Relaxed structures: Ga2AlAs2Sb

In Ga2AlAs2Sb, one Al atom in 4 was replaced by Cd, Sn or Er. All runs used one cell of 24 atoms, in which the atoms and the lattice relaxed.

Cd substituting for Al in Ga2AlAs2Sb (P3m1), 1 in 4, relaxed in r2SCAN (our DFT code):
{"group": "P3m1", "cell": {"a": 8.245, "c": 10.238}, "sites": [["Al", "3d", 0.0042, 0.5021, 0.6468], ["As", "1b", "1/3", "2/3", 0.2486], ["As", "1c", "2/3", "1/3", 0.5793], ["As", "3d", 0.1725, 0.345, 0.5721], ["As", "3d", 0.3352, 0.1676, 0.2602], ["Cd", "1a", 0, 0, 0.6519], ["Ga", "1b", "1/3", "2/3", 0.0125], ["Ga", "1c", "2/3", "1/3", 0.3393], ["Ga", "3d", 0.169, 0.338, 0.3344], ["Ga", "3d", 0.3341, 0.1671, 0.0229], ["Sb", "1a", 0, 0, 0.9229], ["Sb", "3d", 0.5013, 0.0026, 0.9121]]}

Cd substituting for Al in Ga2AlAs2Sb (P3m1), 1 in 4, relaxed in PBEsol (our DFT code):
{"group": "P3m1", "cell": {"a": 8.222, "c": 10.211}, "sites": [["Al", "3d", 0.0042, 0.5021, 0.6471], ["As", "1b", "1/3", "2/3", 0.2488], ["As", "1c", "2/3", "1/3", 0.5796], ["As", "3d", 0.1717, 0.3433, 0.5725], ["As", "3d", 0.3351, 0.1676, 0.2605], ["Cd", "1a", 0, 0, 0.652], ["Ga", "1b", "1/3", "2/3", 0.0121], ["Ga", "1c", "2/3", "1/3", 0.3393], ["Ga", "3d", 0.169, 0.338, 0.3343], ["Ga", "3d", 0.3338, 0.1669, 0.0228], ["Sb", "1a", 0, 0, 0.9214], ["Sb", "3d", 0.5015, 0.0029, 0.9117]]}

Cd substituting for Al in Ga2AlAs2Sb (P3m1), 1 in 4, relaxed in LDA (CP2K):
{"group": "P3m1", "cell": {"a": 8.166, "c": 10.128}, "sites": [["Al", "3d", 0.004, 0.502, 0.6477], ["As", "1b", "1/3", "2/3", 0.2486], ["As", "1c", "2/3", "1/3", 0.5801], ["As", "3d", 0.1719, 0.3438, 0.5729], ["As", "3d", 0.3352, 0.1676, 0.2602], ["Cd", "1a", 0, 0, 0.6525], ["Ga", "1b", "1/3", "2/3", 0.0113], ["Ga", "1c", "2/3", "1/3", 0.3394], ["Ga", "3d", 0.1689, 0.3378, 0.3342], ["Ga", "3d", 0.3341, 0.167, 0.0219], ["Sb", "1a", 0, 0, 0.922], ["Sb", "3d", 0.5014, 0.0028, 0.9119]]}

Sn substituting for Al in Ga2AlAs2Sb (P3m1), 1 in 4, relaxed in r2SCAN (our DFT code):
{"group": "P3m1", "cell": {"a": 8.347, "c": 10.164}, "sites": [["Al", "3d", 0.501, 0.0019, 0.6537], ["As", "1b", "1/3", "2/3", 0.2518], ["As", "1c", "2/3", "1/3", 0.5782], ["As", "3d", 0.1771, 0.3542, 0.5718], ["As", "3d", 0.3351, 0.1676, 0.2593], ["Ga", "1b", "1/3", "2/3", 0.0112], ["Ga", "1c", "2/3", "1/3", 0.3342], ["Ga", "3d", 0.168, 0.336, 0.3274], ["Ga", "3d", 0.3392, 0.1696, 0.0175], ["Sb", "1a", 0, 0, 0.9333], ["Sb", "3d", 0.0001, 0.5, 0.9164], ["Sn", "1a", 0, 0, 0.6532]]}

Sn substituting for Al in Ga2AlAs2Sb (P3m1), 1 in 4, relaxed in PBEsol (our DFT code):
{"group": "P3m1", "cell": {"a": 8.323, "c": 10.155}, "sites": [["Al", "3d", 0.5014, 0.0027, 0.6542], ["As", "1b", "1/3", "2/3", 0.2529], ["As", "1c", "2/3", "1/3", 0.5775], ["As", "3d", 0.1762, 0.3524, 0.5716], ["As", "3d", 0.3353, 0.1676, 0.2589], ["Ga", "1b", "1/3", "2/3", 0.0123], ["Ga", "1c", "2/3", "1/3", 0.3336], ["Ga", "3d", 0.1676, 0.3352, 0.3269], ["Ga", "3d", 0.3401, 0.1701, 0.0173], ["Sb", "1a", 0, 0, 0.9337], ["Sb", "3d", 0.0006, 0.5003, 0.9162], ["Sn", "1a", 0, 0, 0.655]]}

Sn substituting for Al in Ga2AlAs2Sb (P3m1), 1 in 4, relaxed in LDA (CP2K):
{"group": "P3m1", "cell": {"a": 8.261, "c": 10.067}, "sites": [["Al", "3d", 0.5015, 0.003, 0.6549], ["As", "1b", "1/3", "2/3", 0.2534], ["As", "1c", "2/3", "1/3", 0.5777], ["As", "3d", 0.176, 0.3521, 0.5724], ["As", "3d", 0.3351, 0.1675, 0.2585], ["Ga", "1b", "1/3", "2/3", 0.0121], ["Ga", "1c", "2/3", "1/3", 0.3332], ["Ga", "3d", 0.1675, 0.3349, 0.3273], ["Ga", "3d", 0.3395, 0.1697, 0.0162], ["Sb", "1a", 0, 0, 0.932], ["Sb", "3d", 0.0006, 0.5003, 0.9165], ["Sn", "1a", 0, 0, 0.6544]]}
